Relaxed structures: WMo2

Biaxial strain was applied to WMo2 in the (001) plane. Positive strain is tensile. Indices refer to the conventional cell of the ordered crystal (Fmmm). On the cubic axes of the simpler crystal in which Mo and W aren't told apart, (001) is of the type {110}. The atoms and the rest of the lattice relaxed, so that the only stress is the imposed one.

WMo2 (Fmmm), -1.5% biaxial strain in the (001) plane, relaxed in PBE (VASP):
{"group": "Fmmm", "cell": {"a": 3.122, "b": 4.415, "c": 13.639}, "sites": [["Mo", "8i", 0, 0, 0.167], ["W", "4b", 0, 0, 0.5]]}

WMo2 (Fmmm), -0.75% biaxial strain in the (001) plane, relaxed in PBE (VASP):
{"group": "Fmmm", "cell": {"a": 3.146, "b": 4.448, "c": 13.552}, "sites": [["Mo", "8i", 0, 0, 0.1669], ["W", "4b", 0, 0, 0.5]]}

WMo2 (Fmmm), +0.75% biaxial strain in the (001) plane, relaxed in PBE (VASP):
{"group": "Fmmm", "cell": {"a": 3.193, "b": 4.515, "c": 13.375}, "sites": [["Mo", "8i", 0, 0, 0.1669], ["W", "4b", 0, 0, 0.5]]}

WMo2 (Fmmm), +1.5% biaxial strain in the (001) plane, relaxed in PBE (VASP):
{"group": "Fmmm", "cell": {"a": 3.217, "b": 4.549, "c": 13.288}, "sites": [["Mo", "8i", 0, 0, 0.1669], ["W", "4b", 0, 0, 0.5]]}

WMo2 (Fmmm), +1.5% biaxial strain in the (001) plane, relaxed in r2SCAN (VASP):
{"group": "Fmmm", "cell": {"a": 3.208, "b": 4.535, "c": 13.256}, "sites": [["Mo", "8i", 0, 0, 0.1668], ["W", "4b", 0, 0, 0.5]]}

WMo2 (Fmmm), +1.5% biaxial strain in the (001) plane, other dimensions held, relaxed in PBE (VASP):
{"group": "Fmmm", "cell": {"a": 3.217, "b": 4.549, "c": 13.463}, "sites": [["Mo", "8i", 0, 0, 0.1668], ["W", "4b", 0, 0, 0.5]]}
